Relaxed structures: HfNbSnS6

In HfNbSnS6, one Hf atom in 4 was replaced by Ti, Zr or Ta. All runs used one cell of 36 atoms, in which the atoms and the lattice relaxed.

HfNbSnS6 (P3m1), relaxed in r2SCAN+D3(BJ):
{"group": "P3m1", "cell": {"a": 3.559, "c": 17.672}, "sites": [["Hf", "1a", 0, 0, 0.3363], ["Nb", "1a", 0, 0, 0.6663], ["S", "1b", "1/3", "2/3", 0.0821], ["S", "1b", "1/3", "2/3", 0.4193], ["S", "1b", "1/3", "2/3", 0.748], ["S", "1c", "2/3", "1/3", 0.2533], ["S", "1c", "2/3", "1/3", 0.5846], ["S", "1c", "2/3", "1/3", 0.9127], ["Sn", "1a", 0, 0, 0.9974]]}

Ti substituting for Hf in HfNbSnS6 (P3m1), 1 in 4, relaxed in r2SCAN+D3(BJ):
{"group": "P3m1", "cell": {"a": 7.081, "c": 17.629}, "sites": [["Hf", "3d", 0.5, 0.0001, 0.3362], ["Nb", "1a", 0, 0, 0.6656], ["Nb", "3d", 0.5001, 0.0001, 0.6653], ["S", "1b", "1/3", "2/3", 0.2528], ["S", "1b", "1/3", "2/3", 0.5828], ["S", "1b", "1/3", "2/3", 0.913], ["S", "1c", "2/3", "1/3", 0.0836], ["S", "1c", "2/3", "1/3", 0.4198], ["S", "1c", "2/3", "1/3", 0.7477], ["S", "3d", 0.1616, 0.3232, 0.4178], ["S", "3d", 0.1666, 0.3332, 0.0835], ["S", "3d", 0.1668, 0.3336, 0.7478], ["S", "3d", 0.3229, 0.1615, 0.255], ["S", "3d", 0.333, 0.1665, 0.5831], ["S", "3d", 0.3334, 0.1667, 0.913], ["Sn", "1a", 0, 0, 0.9982], ["Sn", "3d", 0, 0.5, 0.9983], ["Ti", "1a", 0, 0, 0.3366]]}

Ti substituting for Hf in HfNbSnS6 (P3m1), 1 in 4, relaxed in PBE+D3(BJ):
{"group": "P3m1", "cell": {"a": 7.038, "c": 17.231}, "sites": [["Hf", "3d", 0.5, 0, 0.3367], ["Nb", "1a", 0, 0, 0.6658], ["Nb", "3d", 0.5, 0, 0.6654], ["S", "1b", "1/3", "2/3", 0.25], ["S", "1b", "1/3", "2/3", 0.5801], ["S", "1b", "1/3", "2/3", 0.9089], ["S", "1c", "2/3", "1/3", 0.0867], ["S", "1c", "2/3", "1/3", 0.4235], ["S", "1c", "2/3", "1/3", 0.7506], ["S", "3d", 0.1614, 0.3227, 0.4211], ["S", "3d", 0.1665, 0.333, 0.0864], ["S", "3d", 0.1668, 0.3336, 0.7507], ["S", "3d", 0.3225, 0.1612, 0.2525], ["S", "3d", 0.3329, 0.1664, 0.5804], ["S", "3d", 0.3336, 0.1668, 0.9088], ["Sn", "1a", 0, 0, 0.9975], ["Sn", "3d", 0.5, 0, 0.9978], ["Ti", "1a", 0, 0, 0.337]]}

Zr substituting for Hf in HfNbSnS6 (P3m1), 1 in 4, relaxed in r2SCAN+D3(BJ):
{"group": "P3m1", "cell": {"a": 7.125, "c": 17.651}, "sites": [["Hf", "3d", 0.5, 0, 0.3364], ["Nb", "1a", 0, 0, 0.6662], ["Nb", "3d", 0.5, 0, 0.6662], ["S", "1b", "1/3", "2/3", 0.2533], ["S", "1b", "1/3", "2/3", 0.5845], ["S", "1b", "1/3", "2/3", 0.9127], ["S", "1c", "2/3", "1/3", 0.0821], ["S", "1c", "2/3", "1/3", 0.4195], ["S", "1c", "2/3", "1/3", 0.7479], ["S", "3d", 0.1667, 0.3333, 0.0821], ["S", "3d", 0.1667, 0.3333, 0.7479], ["S", "3d", 0.168, 0.336, 0.4199], ["S", "3d", 0.3333, 0.1667, 0.9127], ["S", "3d", 0.3333, 0.1667, 0.5845], ["S", "3d", 0.3359, 0.168, 0.2529], ["Sn", "1a", 0, 0, 0.9974], ["Sn", "3d", 0.5, 0, 0.9974], ["Zr", "1a", 0, 0, 0.3364]]}

Zr substituting for Hf in HfNbSnS6 (P3m1), 1 in 4, relaxed in PBE+D3(BJ):
{"group": "P3m1", "cell": {"a": 7.081, "c": 17.262}, "sites": [["Hf", "3d", 0.5, 0, 0.3366], ["Nb", "1a", 0, 0, 0.6665], ["Nb", "3d", 0.5, 0, 0.6665], ["S", "1b", "1/3", "2/3", 0.2505], ["S", "1b", "1/3", "2/3", 0.5821], ["S", "1b", "1/3", "2/3", 0.9086], ["S", "1c", "2/3", "1/3", 0.085], ["S", "1c", "2/3", "1/3", 0.4228], ["S", "1c", "2/3", "1/3", 0.751], ["S", "3d", 0.1666, 0.3333, 0.085], ["S", "3d", 0.1667, 0.3333, 0.751], ["S", "3d", 0.1678, 0.3355, 0.4231], ["S", "3d", 0.3333, 0.1667, 0.582], ["S", "3d", "1/3", "1/6", 0.9085], ["S", "3d", 0.3355, 0.1677, 0.2502], ["Sn", "1a", 0, 0, 0.9968], ["Sn", "3d", 0.5, 0, 0.9968], ["Zr", "1a", 0, 0, 0.3367]]}

Ta substituting for Hf in HfNbSnS6 (P3m1), 1 in 4, relaxed in r2SCAN+D3(BJ):
{"group": "P3m1", "cell": {"a": 7.068, "c": 17.666}, "sites": [["Hf", "3d", 0.5, 0, 0.3362], ["Nb", "1a", 0, 0, 0.666], ["Nb", "3d", 0.5001, 0.0001, 0.6656], ["S", "1b", "1/3", "2/3", 0.2525], ["S", "1b", "1/3", "2/3", 0.5831], ["S", "1b", "1/3", "2/3", 0.913], ["S", "1c", "2/3", "1/3", 0.0836], ["S", "1c", "2/3", "1/3", 0.4198], ["S", "1c", "2/3", "1/3", 0.7479], ["S", "3d", 0.1624, 0.3248, 0.4192], ["S", "3d", 0.1666, 0.3332, 0.0834], ["S", "3d", 0.1668, 0.3335, 0.748], ["S", "3d", 0.3249, 0.1624, 0.2531], ["S", "3d", 0.3331, 0.1665, 0.5833], ["S", "3d", 0.3335, 0.1668, 0.913], ["Sn", "1a", 0, 0, 0.998], ["Sn", "3d", 0.5, 0, 0.9982], ["Ta", "1a", 0, 0, 0.3362]]}

Ta substituting for Hf in HfNbSnS6 (P3m1), 1 in 4, relaxed in PBE+D3(BJ):
{"group": "P3m1", "cell": {"a": 7.024, "c": 17.272}, "sites": [["Hf", "3d", 0.0001, 0.5, 0.3364], ["Nb", "1a", 0, 0, 0.6663], ["Nb", "3d", 0.5001, 0.0002, 0.6658], ["S", "1b", "1/3", "2/3", 0.2496], ["S", "1b", "1/3", "2/3", 0.5806], ["S", "1b", "1/3", "2/3", 0.9089], ["S", "1c", "2/3", "1/3", 0.0866], ["S", "1c", "2/3", "1/3", 0.4233], ["S", "1c", "2/3", "1/3", 0.751], ["S", "3d", 0.1623, 0.3247, 0.4226], ["S", "3d", 0.1666, 0.3331, 0.0864], ["S", "3d", 0.1668, 0.3336, 0.7511], ["S", "3d", 0.3249, 0.1625, 0.2503], ["S", "3d", 0.3329, 0.1665, 0.5808], ["S", "3d", 0.3335, 0.1668, 0.9089], ["Sn", "1a", 0, 0, 0.9975], ["Sn", "3d", 0.5, 0, 0.9977], ["Ta", "1a", 0, 0, 0.3364]]}
